Relaxed structures: MnSn6

Hydrostatic pressure was applied to MnSn6. The atoms and the lattice relaxed at each pressure.

MnSn6 (Cmcm), at 1 GPa, spin-polarized, relaxed in r2SCAN (VASP):
{"group": "Cmcm", "cell": {"a": 8.973, "b": 6.722, "c": 11.617}, "sites": [["Mn", "4c", 0, 0.0457, 0.25], ["Sn", "8e", 0.1718, 0, 0], ["Sn", "8f", 0, 0.3955, 0.1132], ["Sn", "8g", 0.1979, 0.2787, 0.75]]}

MnSn6 (Cmcm), at 1 GPa, spin-polarized, relaxed in PBEsol (VASP):
{"group": "Cmcm", "cell": {"a": 8.84, "b": 6.567, "c": 11.446}, "sites": [["Mn", "4c", 0, 0.0549, 0.25], ["Sn", "8e", 0.1717, 0, 0], ["Sn", "8f", 0, 0.3953, 0.1134], ["Sn", "8g", 0.1953, 0.2705, 0.75]]}

MnSn6 (Cmcm), at 2 GPa, spin-polarized, relaxed in r2SCAN (VASP):
{"group": "Cmcm", "cell": {"a": 8.93, "b": 6.663, "c": 11.572}, "sites": [["Mn", "4c", 0, 0.0494, 0.25], ["Sn", "8e", 0.1716, 0, 0], ["Sn", "8f", 0, 0.3977, 0.113], ["Sn", "8g", 0.1972, 0.2764, 0.75]]}

MnSn6 (Cmcm), at 2 GPa, spin-polarized, relaxed in PBEsol (VASP):
{"group": "Cmcm", "cell": {"a": 8.796, "b": 6.521, "c": 11.401}, "sites": [["Mn", "4c", 0, 0.0549, 0.25], ["Sn", "8e", 0.1718, 0, 0], ["Sn", "8f", 0, 0.3957, 0.1132], ["Sn", "8g", 0.1952, 0.271, 0.75]]}

MnSn6 (Cmcm), at 3 GPa, spin-polarized, relaxed in r2SCAN (VASP):
{"group": "Cmcm", "cell": {"a": 8.892, "b": 6.628, "c": 11.494}, "sites": [["Mn", "4c", 0, 0.0483, 0.25], ["Sn", "8e", 0.1717, 0, 0], ["Sn", "8f", 0, 0.3967, 0.1127], ["Sn", "8g", 0.1968, 0.2779, 0.75]]}

MnSn6 (Cmcm), at 3 GPa, spin-polarized, relaxed in PBEsol (VASP):
{"group": "Cmcm", "cell": {"a": 8.769, "b": 6.501, "c": 11.302}, "sites": [["Mn", "4c", 0, 0.054, 0.25], ["Sn", "8e", 0.1718, 0, 0], ["Sn", "8f", 0, 0.3948, 0.113], ["Sn", "8g", 0.1948, 0.272, 0.75]]}

MnSn6 (Cmcm), at 4 GPa, spin-polarized, relaxed in r2SCAN (VASP):
{"group": "Cmcm", "cell": {"a": 8.859, "b": 6.6, "c": 11.412}, "sites": [["Mn", "4c", 0, 0.047, 0.25], ["Sn", "8e", 0.1718, 0, 0], ["Sn", "8f", 0, 0.3957, 0.1125], ["Sn", "8g", 0.1967, 0.2791, 0.75]]}

MnSn6 (Cmcm), at 4 GPa, spin-polarized, relaxed in PBEsol (VASP):
{"group": "Cmcm", "cell": {"a": 8.744, "b": 6.482, "c": 11.209}, "sites": [["Mn", "4c", 0, 0.0531, 0.25], ["Sn", "8e", 0.1717, 0, 0], ["Sn", "8f", 0, 0.3939, 0.1129], ["Sn", "8g", 0.1945, 0.2729, 0.75]]}
